Crystal record: Ca3MgGe8O20 (Pm)

This crystal was modelled from CaGe2O5 (Pbam) by replacing 25% of the Ca by Mg in an ordered pattern.

How was it computed?
The geometry is from r2SCAN (VASP, 520 eV cutoff) under symmetry constraints. Single-point runs followed with the hybrid HSE06 (VASP).

Computing times, on virtual CPUs of a shared Intel Xeon server
Method | k-points | One run
r2SCAN (VASP) | 3×3×4 | 5.2 min on 8 CPUs
HSE06 (VASP) | 2×2×2 | 13 min on 16 CPUs
One run is the wall time to compute the 32-atom cell from scratch, at fixed geometry with those k-points, plus any analysis of its bands, orbitals and charges, which differs between methods.

Where are the atoms?
The crystal is monoclinic, Pm (No. 6), with a = 7.315 Å, b = 5.710 Å, c = 8.210 Å, β = 90.0°. Its sites are O 2c (0.012, 0.288, 0.491), 2c (0.497, 0.292, 0.002), 1a (0.154, 0, 0.072), 1a (0.844, 0, 0.941), 1a (0.655, 0, 0.444), 1a (0.336, 0, 0.552), 1b (0.152, 1/2, 0.076), 1b (0.844, 1/2, 0.924), 1b (0.655, 1/2, 0.425), 1b (0.348, 1/2, 0.577), 2c (0.107, 0.259, 0.794), 2c (0.884, 0.260, 0.205), 2c (0.607, 0.258, 0.708), 2c (0.383, 0.257, 0.296); Mg 1a (0.169, 0, 0.335); Ca 1a (0.872, 0, 0.659), 1a (0.636, 0, 0.165), 1a (0.362, 0, 0.836); Ge 2c (0.998, 0.246, 0.003), 2c (0.499, 0.247, 0.501), 1b (0.112, 1/2, 0.644), 1b (0.894, 1/2, 0.350), 1b (0.609, 1/2, 0.855), 1b (0.386, 1/2, 0.148).

What does the calculation predict?
Band gap (eV): r2SCAN gives 3.52, HSE06 gives 4.69
Formation energy (eV/atom): r2SCAN gives −2.271
Volume per atom (Å³): r2SCAN gives 10.72
Harmonic-mean electron mass (m_e): r2SCAN gives 0.323

In r2SCAN the gap is direct; the valence edge is mainly O p; the conduction edge is mainly Ge s and O s.

What is known of its stability?
Its r2SCAN energy of mixing from CaGe2O5 and MgGe2O5 in the Pbam structure is +5 meV/atom.